Relaxed structures: Nb2Mo2S5Se3

Biaxial strain was applied to a sheet of Nb2Mo2S5Se3 in its plane. Positive strain is tensile. Only the atoms relaxed in the strained cells.

A sheet of Nb2Mo2S5Se3, +1% biaxial strain in its plane, relaxed in PBE (VASP):
12
Lattice="11.6235 0 0 0 3.3607 0 0 0 16.506" pbc="T T F"
Se 3.84 0 6.545
S 9.65 0 6.761
S 0.958 1.68 6.769
S 6.84 1.68 6.769
Mo 2.881 1.68 8.237
Nb 5.845 0 8.252
Nb 11.617 0 8.271
Mo 8.731 1.68 8.281
S 3.846 0 9.705
S 9.659 0 9.794
Se 0.998 1.68 9.992
Se 6.81 1.68 9.99

A sheet of Nb2Mo2S5Se3, +2% biaxial strain in its plane, relaxed in PBE (VASP):
12
Lattice="11.7385 0 0 0 3.394 0 0 0 16.506" pbc="T T F"
Se 3.875 0 6.556
S 9.744 0 6.769
S 0.97 1.697 6.782
S 6.908 1.697 6.783
Mo 2.909 1.697 8.238
Nb 5.902 0 8.252
Nb 11.73 0 8.269
Mo 8.819 1.697 8.28
S 3.885 0 9.693
S 9.755 0 9.782
Se 1.007 1.697 9.98
Se 6.881 1.697 9.979

A sheet of Nb2Mo2S5Se3, +3% biaxial strain in its plane, relaxed in PBE (VASP):
12
Lattice="11.8536 0 0 0 3.4272 0 0 0 16.506" pbc="T T F"
Se 3.91 0 6.567
S 9.838 0 6.778
S 0.981 1.714 6.795
S 6.977 1.714 6.796
Mo 2.937 1.714 8.239
Nb 5.961 0 8.252
Nb 11.843 0 8.267
Mo 8.906 1.714 8.279
S 3.924 0 9.681
S 9.85 0 9.771
Se 1.016 1.714 9.969
Se 6.952 1.714 9.969
